Cs2RbCoF6 (P-1)

The starting structure is that of Rb2KMnF6 (I4/mmm), with Mn replaced by Co, K replaced by Rb, and Rb replaced by Cs.

VASP relaxed the atoms and the lattice in PBE+U, with PBE PAW potentials (F, Co, Rb_sv, Cs_sv), a 520 eV cutoff, Gaussian smearing of 0.05 eV, U = 3.32 eV on Co d and 5×5×5 k-points along the computed cell's own vectors. r2SCAN was run once at that geometry, with no U, from the same starting spins. The spins are collinear and spin–orbit coupling is left out, so no moment has an orbital part. An atom's moment is the part within a sphere round it, so the atoms' moments needn't add up to the cell's. In a test, such moments on V to Ni lay typically 0.2 to 0.4 μB from measured ordered moments. In a test, a search of spin orders like the one below ended with antiparallel spins for three in four known antiferromagnets, and with parallel ones for seven in eight ferromagnets.

Computing times, on virtual CPUs of a shared server
Method | k-points | Work | Runs | Total CPU time
PBE+U (VASP) | 5×5×5 | 1 cell of 10 atoms, relaxed | 22 | 11 h
r2SCAN (VASP) | 5×5×5 | 1 cell of 10 atoms, fixed geometry | 1 | 4.8 h
A total includes any relaxation, mostly from another method's geometry, and further runs for band edges, spin states, other properties or references, whose cells and meshes can differ.

The relaxed crystal lies within 0.1 Å of the higher symmetry Immm. In a test of crystals so near a higher symmetry, about one in twenty had stopped over 1 meV per atom short of its minimum. The PBE+U formation energy is against the pure elements, each relaxed by the same method but with no U on Co. It includes the fitted corrections of Wang et al. (2021) that the Materials Project uses: −0.462 eV for each F and −1.638 eV for each Co. In a test on known compounds, such values lay typically 0.05 eV per atom from measured enthalpies, and over 0.18 in one case of ten. It doesn't show whether the crystal is stable against other compounds.

The crystal is triclinic, P-1 (No. 2), with a = 6.553 Å, b = 6.594 Å, c = 6.594 Å, α = 90.7°, β = 119.6°, γ = 119.6°. These and the sites are of the conventional cell, and the computed one has 10 atoms.

Element | Site | Position | Spin moment in PBE+U (μB) | Spin moment in r2SCAN (μB)
F | 2i | 0.0831, 0.2906, 0.7891 | 0.11 | 0.11
F | 2i | 0.4984, 0.2880, 0.2085 | 0.09 | 0.10
F | 2i | 0.5048, 0.7082, 0.2100 | 0.12 | 0.14
Co | 1e | 1/2, 1/2, 0 | 3.27 | 3.24
Rb | 1f | 1/2, 0, 1/2 | 0.01 | 0.01
Cs | 2i | 0.9999, 0.2501, 0.2497 | 0.00 | 0.00

Net spin moment of the 10-atom cell: PBE+U gives 4.00 μB, r2SCAN gives 4.00 μB
Formation energy: PBE+U gives −2.768 eV/atom
Volume: PBE+U gives 20.27 Å³ per atom

In PBE+U the state given has parallel spins, and a gap at the computed k-points. Its spins started with sizes of 4 μB on Co. The crystal was first relaxed from a start with parallel spins, and two other patterns of signs were then tried at that geometry. The first state was taken further. The nearest other had antiparallel spins that cancel, and lay within 1 meV per atom of Co of it, above or below. So small a difference leaves the true order open. The same was done from low starting moments on Co, which ended 31 meV per atom higher, with no moment on Co. While the symmetry was kept, the lowest of these states had partly filled d levels and no gap. So it was relaxed again with no symmetry, which lets the d orbitals fill otherwise. That lowered it by 88 meV per atom, and gave the structure and values here. The orders weren't compared again. Any distortions of under 0.02 Å were then averaged out. The crystal started in the space group I4/mmm and ended in P-1. That change may belong to this one state at 0 K, and need not be seen in a sample.